Relaxed structures: FePbGe

The Pb and Ge atoms of FePbGe were arranged in different patterns on the sites that they share. All patterns used one cell of 12 atoms with 8 of these sites, and the atoms and the lattice relaxed.

FePbGe (Ima2), spin-polarized, relaxed in r2SCAN (VASP):
{"group": "Ima2", "cell": {"a": 5.246, "b": 6.634, "c": 6.52}, "sites": [["Fe", "4a", 0, 0, 0.2335], ["Ge", "4b", 0.25, 0.1686, 0.9198], ["Pb", "4b", 0.25, 0.6519, 0.0967]]}

FePbGe (Pbcm), spin-polarized, relaxed in PBEsol (VASP):
{"group": "Pbcm", "cell": {"a": 6.375, "b": 6.368, "c": 5.159}, "sites": [["Fe", "4c", 0.2977, 0.25, 0], ["Ge", "4d", 0.4214, 0.5648, 0.25], ["Pb", "4d", 0.1016, 0.6003, 0.75]]}

FePbGe (P4/mbm), spin-polarized, relaxed in PBEsol (VASP):
{"group": "P4/mbm", "cell": {"a": 6.292, "c": 5.285}, "sites": [["Fe", "4e", 0, 0, 0.2845], ["Ge", "4h", 0.1521, 0.6521, 0.5], ["Pb", "4g", 0.1706, 0.3294, 0]]}

FePbGe (P42/mcm), spin-polarized, relaxed in PBEsol (VASP):
{"group": "P4_2/mcm", "cell": {"a": 6.364, "c": 5.176}, "sites": [["Fe", "4e", 0, 0.5, 0.25], ["Ge", "4j", 0.3502, 0.3502, 0.5], ["Pb", "4i", 0.1707, 0.1707, 0]]}
